Tetragonal Zn2Cd2SSeTe2 from first principles

Zn2Cd2SSeTe2 was built from Zn4SSeTe2 (I-4; itself made from ZnSe by substitution) by making a 2 + 2 superlattice of Zn and Cd (001) planes.

Method
We optimised the atoms and lattice with plane-wave HSE06 in VASP, keeping the symmetry. For comparison we relaxed it with r2SCAN (VASP) and the machine-learned potential PET-MAD-S 1.6+D3(BJ).

Computing times, on virtual CPUs of a shared Intel Xeon server
Method | k-points | One run
HSE06 (VASP) | 3×3×2 | 12 min on 16 CPUs
r2SCAN (VASP) | 4×4×2 | 2.4 min on 8 CPUs
TM (VASP) | 4×4×2 | 4.2 min on 4 CPUs
M11 (VASP) | 2×2×1 | 3.2 min on 8 CPUs
PET-MAD-S 1.6+D3(BJ) | n/a | under 1 s on 1 CPU
One run is the wall time to compute the 16-atom cell from scratch, at fixed geometry with those k-points, plus any analysis of its bands, orbitals and charges, which differs between methods. Semilocal runs correct the energies, forces and stresses of HSE06 (VASP) for a coarse k-mesh, and a single run's time leaves them out.

Spin-orbit coupling is left out of the properties listed below, though the crystal holds Te. The formation energy's elemental references include the S8 molecule. The HSE06 k-mesh is coarse, which can put its gap about 0.05 eV off.

Structure
The crystal is tetragonal (P-4). Its primitive cell in extended XYZ format, in Å:
16
Lattice="6.047 0 0 0 6.047 0 0 0 12.2001" pbc="T T T"
S 3.024 0 2.787
S 0 3.024 9.413
Cd 4.498 1.339 4.416
Cd 1.549 4.708 4.416
Cd 4.708 4.498 7.784
Cd 1.339 1.549 7.784
Zn 1.453 4.342 10.762
Zn 4.594 1.705 10.762
Zn 1.705 1.453 1.438
Zn 4.342 4.594 1.438
Se 3.024 3.024 0
Se 0 0 6.1
Te 0 0 0
Te 3.024 3.024 6.1
Te 0 3.024 2.801
Te 3.024 0 9.399

Properties
Property | HSE06 | r2SCAN | PET-MAD-S 1.6+D3(BJ)
Band gap (eV) | 1.87 | 1.44 | n/a
Formation energy (eV/atom) | −0.679 | −0.670 | −0.684
Volume per atom (Å³) | 27.88 | 27.63 | 27.12
Bulk modulus (GPa) | n/a | n/a | 52

In HSE06 the gap is direct in this ordered cell; the conduction edge is mainly Cd s, Te s and Zn s. M11 typically makes a semiconductor's gap 4.2 eV too wide. The hybrid M11 in the program VASP disagrees on the band gap, giving 6.33 eV. Local-orbital PBEsol in the program GPAW disagrees on the band gap, giving 0.83 eV.

Stability
At 0 K, PET-MAD-S 1.6+D3(BJ) finds no imaginary vibration in a supercell of 64 atoms.